Relaxed structures: Ba3CaTe4

Biaxial strain was applied to Ba3CaTe4 in the (001) plane. Positive strain is tensile. Indices refer to the conventional cell of the ordered crystal (Cmmm). On the cubic axes of the simpler crystal in which Ca and Ba aren't told apart, (001) is of the type {110}. The atoms and the rest of the lattice relaxed, so that the only stress is the imposed one.

Ba3CaTe4 (Cmmm), relaxed in LDA (Quantum ESPRESSO):
{"group": "Cmmm", "cell": {"a": 9.506, "b": 13.44, "c": 4.756}, "sites": [["Ba", "2a", 0, 0, 0], ["Ba", "4f", 0.25, 0.25, 0.5], ["Ca", "2b", 0, 0.5, 0], ["Te", "4h", 0.2325, 0.5, 0.5], ["Te", "4i", 0, 0.2593, 0]]}

Ba3CaTe4 (Cmmm), relaxed in optB88-vdW (SIESTA):
{"group": "Cmmm", "cell": {"a": 9.741, "b": 13.777, "c": 4.872}, "sites": [["Ba", "2a", 0, 0, 0], ["Ba", "4f", 0.25, 0.25, 0.5], ["Ca", "2b", 0, 0.5, 0], ["Te", "4h", 0.2338, 0.5, 0.5], ["Te", "4i", 0, 0.2583, 0]]}

Ba3CaTe4 (Cmmm), -2% biaxial strain in the (001) plane, relaxed in r2SCAN (our DFT code):
{"group": "Cmmm", "cell": {"a": 9.573, "b": 13.531, "c": 4.957}, "sites": [["Ba", "2a", 0, 0, 0], ["Ba", "4f", 0.25, 0.25, 0.5], ["Ca", "2b", 0, 0.5, 0], ["Te", "4h", 0.2341, 0.5, 0.5], ["Te", "4i", 0, 0.2596, 0]]}

Ba3CaTe4 (Cmmm), -2% biaxial strain in the (001) plane, relaxed in PBEsol (our DFT code):
{"group": "Cmmm", "cell": {"a": 9.411, "b": 13.309, "c": 4.881}, "sites": [["Ba", "2a", 0, 0, 0], ["Ba", "4f", 0.25, 0.25, 0.5], ["Ca", "2b", 0, 0.5, 0], ["Te", "4h", 0.2338, 0.5, 0.5], ["Te", "4i", 0, 0.2595, 0]]}

Ba3CaTe4 (Cmmm), -2% biaxial strain in the (001) plane, relaxed in LDA (Quantum ESPRESSO):
{"group": "Cmmm", "cell": {"a": 9.316, "b": 13.171, "c": 4.831}, "sites": [["Ba", "2a", 0, 0, 0], ["Ba", "4f", 0.25, 0.25, 0.5], ["Ca", "2b", 0, 0.5, 0], ["Te", "4h", 0.2326, 0.5, 0.5], ["Te", "4i", 0, 0.2601, 0]]}

Ba3CaTe4 (Cmmm), -2% biaxial strain in the (001) plane, relaxed in mBEEF (VASP):
{"group": "Cmmm", "cell": {"a": 9.617, "b": 13.604, "c": 4.98}, "sites": [["Ba", "2a", 0, 0, 0], ["Ba", "4f", 0.25, 0.25, 0.5], ["Ca", "2b", 0, 0.5, 0], ["Te", "4h", 0.2348, 0.5, 0.5], ["Te", "4i", 0, 0.2589, 0]]}

Ba3CaTe4 (Cmmm), -2% biaxial strain in the (001) plane, relaxed in optB88-vdW (SIESTA):
{"group": "Cmmm", "cell": {"a": 9.546, "b": 13.501, "c": 4.945}, "sites": [["Ba", "2a", 0, 0, 0], ["Ba", "4f", 0.25, 0.25, 0.5], ["Ca", "2b", 0, 0.5, 0], ["Te", "4h", 0.2341, 0.5, 0.5], ["Te", "4i", 0, 0.2593, 0]]}

Ba3CaTe4 (Cmmm), -1% biaxial strain in the (001) plane, relaxed in r2SCAN (our DFT code):
{"group": "Cmmm", "cell": {"a": 9.67, "b": 13.669, "c": 4.919}, "sites": [["Ba", "2a", 0, 0, 0], ["Ba", "4f", 0.25, 0.25, 0.5], ["Ca", "2b", 0, 0.5, 0], ["Te", "4h", 0.2339, 0.5, 0.5], ["Te", "4i", 0, 0.2592, 0]]}

Ba3CaTe4 (Cmmm), -1% biaxial strain in the (001) plane, relaxed in PBEsol (our DFT code):
{"group": "Cmmm", "cell": {"a": 9.507, "b": 13.445, "c": 4.842}, "sites": [["Ba", "2a", 0, 0, 0], ["Ba", "4f", 0.25, 0.25, 0.5], ["Ca", "2b", 0, 0.5, 0], ["Te", "4h", 0.2337, 0.5, 0.5], ["Te", "4i", 0, 0.2591, 0]]}

Ba3CaTe4 (Cmmm), -1% biaxial strain in the (001) plane, relaxed in LDA (Quantum ESPRESSO):
{"group": "Cmmm", "cell": {"a": 9.411, "b": 13.306, "c": 4.793}, "sites": [["Ba", "2a", 0, 0, 0], ["Ba", "4f", 0.25, 0.25, 0.5], ["Ca", "2b", 0, 0.5, 0], ["Te", "4h", 0.2326, 0.5, 0.5], ["Te", "4i", 0, 0.2598, 0]]}

Ba3CaTe4 (Cmmm), -1% biaxial strain in the (001) plane, relaxed in mBEEF (VASP):
{"group": "Cmmm", "cell": {"a": 9.715, "b": 13.743, "c": 4.945}, "sites": [["Ba", "2a", 0, 0, 0], ["Ba", "4f", 0.25, 0.25, 0.5], ["Ca", "2b", 0, 0.5, 0], ["Te", "4h", 0.2346, 0.5, 0.5], ["Te", "4i", 0, 0.2586, 0]]}

Ba3CaTe4 (Cmmm), -1% biaxial strain in the (001) plane, relaxed in optB88-vdW (SIESTA):
{"group": "Cmmm", "cell": {"a": 9.643, "b": 13.639, "c": 4.907}, "sites": [["Ba", "2a", 0, 0, 0], ["Ba", "4f", 0.25, 0.25, 0.5], ["Ca", "2b", 0, 0.5, 0], ["Te", "4h", 0.2341, 0.5, 0.5], ["Te", "4i", 0, 0.259, 0]]}

Ba3CaTe4 (Cmmm), +1% biaxial strain in the (001) plane, relaxed in r2SCAN (our DFT code):
{"group": "Cmmm", "cell": {"a": 9.866, "b": 13.945, "c": 4.848}, "sites": [["Ba", "2a", 0, 0, 0], ["Ba", "4f", 0.25, 0.25, 0.5], ["Ca", "2b", 0, 0.5, 0], ["Te", "4h", 0.2334, 0.5, 0.5], ["Te", "4i", 0, 0.2581, 0]]}

Ba3CaTe4 (Cmmm), +1% biaxial strain in the (001) plane, relaxed in PBEsol (our DFT code):
{"group": "Cmmm", "cell": {"a": 9.7, "b": 13.716, "c": 4.769}, "sites": [["Ba", "2a", 0, 0, 0], ["Ba", "4f", 0.25, 0.25, 0.5], ["Ca", "2b", 0, 0.5, 0], ["Te", "4h", 0.2335, 0.5, 0.5], ["Te", "4i", 0, 0.2581, 0]]}

Ba3CaTe4 (Cmmm), +1% biaxial strain in the (001) plane, relaxed in LDA (Quantum ESPRESSO):
{"group": "Cmmm", "cell": {"a": 9.601, "b": 13.575, "c": 4.719}, "sites": [["Ba", "2a", 0, 0, 0], ["Ba", "4f", 0.25, 0.25, 0.5], ["Ca", "2b", 0, 0.5, 0], ["Te", "4h", 0.2324, 0.5, 0.5], ["Te", "4i", 0, 0.2588, 0]]}

Ba3CaTe4 (Cmmm), +1% biaxial strain in the (001) plane, relaxed in mBEEF (VASP):
{"group": "Cmmm", "cell": {"a": 9.912, "b": 14.02, "c": 4.876}, "sites": [["Ba", "2a", 0, 0, 0], ["Ba", "4f", 0.25, 0.25, 0.5], ["Ca", "2b", 0, 0.5, 0], ["Te", "4h", 0.2341, 0.5, 0.5], ["Te", "4i", 0, 0.2577, 0]]}

Ba3CaTe4 (Cmmm), +1% biaxial strain in the (001) plane, relaxed in optB88-vdW (SIESTA):
{"group": "Cmmm", "cell": {"a": 9.838, "b": 13.914, "c": 4.837}, "sites": [["Ba", "2a", 0, 0, 0], ["Ba", "4f", 0.25, 0.25, 0.5], ["Ca", "2b", 0, 0.5, 0], ["Te", "4h", 0.2338, 0.5, 0.5], ["Te", "4i", 0, 0.2581, 0]]}

Ba3CaTe4 (Cmmm), +2% biaxial strain in the (001) plane, relaxed in r2SCAN (our DFT code):
{"group": "Cmmm", "cell": {"a": 9.964, "b": 14.083, "c": 4.814}, "sites": [["Ba", "2a", 0, 0, 0], ["Ba", "4f", 0.25, 0.25, 0.5], ["Ca", "2b", 0, 0.5, 0], ["Te", "4h", 0.2331, 0.5, 0.5], ["Te", "4i", 0, 0.2573, 0]]}

Ba3CaTe4 (Cmmm), +2% biaxial strain in the (001) plane, relaxed in PBEsol (our DFT code):
{"group": "Cmmm", "cell": {"a": 9.796, "b": 13.852, "c": 4.734}, "sites": [["Ba", "2a", 0, 0, 0], ["Ba", "4f", 0.25, 0.25, 0.5], ["Ca", "2b", 0, 0.5, 0], ["Te", "4h", 0.2333, 0.5, 0.5], ["Te", "4i", 0, 0.2575, 0]]}

Ba3CaTe4 (Cmmm), +2% biaxial strain in the (001) plane, relaxed in LDA (Quantum ESPRESSO):
{"group": "Cmmm", "cell": {"a": 9.696, "b": 13.709, "c": 4.684}, "sites": [["Ba", "2a", 0, 0, 0], ["Ba", "4f", 0.25, 0.25, 0.5], ["Ca", "2b", 0, 0.5, 0], ["Te", "4h", 0.2323, 0.5, 0.5], ["Te", "4i", 0, 0.2582, 0]]}

Ba3CaTe4 (Cmmm), +2% biaxial strain in the (001) plane, relaxed in mBEEF (VASP):
{"group": "Cmmm", "cell": {"a": 10.01, "b": 14.159, "c": 4.844}, "sites": [["Ba", "2a", 0, 0, 0], ["Ba", "4f", 0.25, 0.25, 0.5], ["Ca", "2b", 0, 0.5, 0], ["Te", "4h", 0.2338, 0.5, 0.5], ["Te", "4i", 0, 0.257, 0]]}

Ba3CaTe4 (Cmmm), +2% biaxial strain in the (001) plane, relaxed in optB88-vdW (SIESTA):
{"group": "Cmmm", "cell": {"a": 9.936, "b": 14.052, "c": 4.804}, "sites": [["Ba", "2a", 0, 0, 0], ["Ba", "4f", 0.25, 0.25, 0.5], ["Ca", "2b", 0, 0.5, 0], ["Te", "4h", 0.2333, 0.5, 0.5], ["Te", "4i", 0, 0.2573, 0]]}

Ba3CaTe4 (Cmmm), +2% biaxial strain in the (001) plane, other dimensions held, relaxed in r2SCAN (our DFT code):
{"group": "Cmmm", "cell": {"a": 9.964, "b": 14.083, "c": 4.883}, "sites": [["Ba", "2a", 0, 0, 0], ["Ba", "4f", 0.25, 0.25, 0.5], ["Ca", "2b", 0, 0.5, 0], ["Te", "4h", 0.2336, 0.5, 0.5], ["Te", "4i", 0, 0.2577, 0]]}

Ba3CaTe4 (Cmmm), +2% biaxial strain in the (001) plane, other dimensions held, relaxed in PBEsol (our DFT code):
{"group": "Cmmm", "cell": {"a": 9.796, "b": 13.852, "c": 4.805}, "sites": [["Ba", "2a", 0, 0, 0], ["Ba", "4f", 0.25, 0.25, 0.5], ["Ca", "2b", 0, 0.5, 0], ["Te", "4h", 0.2337, 0.5, 0.5], ["Te", "4i", 0, 0.2578, 0]]}

Ba3CaTe4 (Cmmm), +2% biaxial strain in the (001) plane, other dimensions held, relaxed in LDA (Quantum ESPRESSO):
{"group": "Cmmm", "cell": {"a": 9.696, "b": 13.709, "c": 4.756}, "sites": [["Ba", "2a", 0, 0, 0], ["Ba", "4f", 0.25, 0.25, 0.5], ["Ca", "2b", 0, 0.5, 0], ["Te", "4h", 0.2327, 0.5, 0.5], ["Te", "4i", 0, 0.2584, 0]]}

Ba3CaTe4 (Cmmm), +2% biaxial strain in the (001) plane, other dimensions held, relaxed in mBEEF (VASP):
{"group": "Cmmm", "cell": {"a": 10.01, "b": 14.159, "c": 4.91}, "sites": [["Ba", "2a", 0, 0, 0], ["Ba", "4f", 0.25, 0.25, 0.5], ["Ca", "2b", 0, 0.5, 0], ["Te", "4h", 0.2342, 0.5, 0.5], ["Te", "4i", 0, 0.2574, 0]]}

Ba3CaTe4 (Cmmm), +2% biaxial strain in the (001) plane, other dimensions held, relaxed in optB88-vdW (SIESTA):
{"group": "Cmmm", "cell": {"a": 9.936, "b": 14.052, "c": 4.872}, "sites": [["Ba", "2a", 0, 0, 0], ["Ba", "4f", 0.25, 0.25, 0.5], ["Ca", "2b", 0, 0.5, 0], ["Te", "4h", 0.2336, 0.5, 0.5], ["Te", "4i", 0, 0.2574, 0]]}
